Relaxed structures: SrTe

In SrTe, one Te atom in 16 was replaced by As, Sb or I. All runs used one cell of 32 atoms, in which the atoms and the lattice relaxed.

As substituting for Te in SrTe (Fm-3m), 1 in 16, spin-polarized, relaxed in PBE (Quantum ESPRESSO):
{"group": "Im-3m", "cell": {"a": 13.389}, "sites": [["As", "2a", 0, 0, 0], ["Sr", "8c", 0.25, 0.25, 0.25], ["Sr", "12d", 0, 0.25, 0.5], ["Sr", "12e", 0, 0, 0.2413], ["Te", "6b", 0, 0, 0.5], ["Te", "24h", 0, 0.25, 0.25]]}

Sb substituting for Te in SrTe (Fm-3m), 1 in 16, spin-polarized, relaxed in PBE (Quantum ESPRESSO):
{"group": "Im-3m", "cell": {"a": 13.437}, "sites": [["Sb", "2a", 0, 0, 0], ["Sr", "8c", 0.25, 0.25, 0.25], ["Sr", "12d", 0, 0.25, 0.5], ["Sr", "12e", 0, 0, 0.2492], ["Te", "6b", 0, 0, 0.5], ["Te", "24h", 0, 0.2505, 0.2505]]}

I substituting for Te in SrTe (Fm-3m), 1 in 16, spin-polarized, relaxed in PBE (Quantum ESPRESSO):
{"group": "Im-3m", "cell": {"a": 13.42}, "sites": [["I", "2a", 0, 0, 0], ["Sr", "8c", 0.25, 0.25, 0.25], ["Sr", "12d", 0, 0.25, 0.5], ["Sr", "12e", 0, 0, 0.2584], ["Te", "6b", 0, 0, 0.5], ["Te", "24h", 0, 0.2488, 0.2488]]}
